Crystal record: Ga12Te5SeS4 (P2/m)

This crystal was modelled from In6Se3S2 (R-3m) by replacing In by Ga, then replacing 83.3% of the Se by Te in an ordered pattern.

Method
PBEsol: plane-wave DFT (GPAW), gave the structure
MACE-MPA-0: machine-learned potential, relaxed for itself

Computing times, on virtual CPUs of a shared Intel Xeon server
Method | k-points | One run
PBEsol (GPAW) | 9×5×2 | 2.6 min on 8 CPUs
r2SCAN (VASP) | 9×5×2 | not given
MACE-MPA-0 | n/a | under 1 s on 1 CPU
One run is the wall time to compute the 22-atom cell from scratch, at fixed geometry with those k-points, plus any analysis of its bands, orbitals and charges, which differs between methods.

The formation energy's elemental references include the S8 molecule. The density of states is a broadened average over interpolated bands, and can be 20% or more from the value at the Fermi level itself.

Structure
data_Ga12Te5SeS4
_symmetry_space_group_name_H-M 'P2/m'
_symmetry_Int_Tables_number 10
_cell_length_a 6.778
_cell_length_b 3.918
_cell_length_c 17.818
_cell_angle_alpha 90
_cell_angle_beta 97.69
_cell_angle_gamma 90
loop_
_atom_site_label
_atom_site_fract_x
_atom_site_fract_y
_atom_site_fract_z
S1 0.4563 0 0.3743
S2 0.0444 0.5 0.6245
Se1 0 0 0
Te1 0.5 0.5 0
Te2 0.2263 0.5 0.1884
Te3 0.729 0 0.1871
Ga1 0.6038 0.5 0.2912
Ga2 0.0915 0 0.2942
Ga3 0.3216 0.5 0.4516
Ga4 0.1861 0 0.5459
Ga5 0.3554 0 0.0957
Ga6 0.8725 0.5 0.0918

Properties
Property | Method and value
Formation energy (eV/atom) | PBEsol gives −0.286, MACE-MPA-0 gives −0.267
Volume per atom (Å³) | PBEsol gives 21.32, MACE-MPA-0 gives 23.11
Density of states within 0.4 eV of E_F (states/eV per atom) | PBEsol gives 0.34

It has no band gap in PBEsol.

Stability
At 0 K, MACE-MPA-0 finds it unstable against strain. Its PBEsol energy of mixing from Ga6Se3S2 and Ga6Te3S2 in the R-3m structure is +6 meV/atom.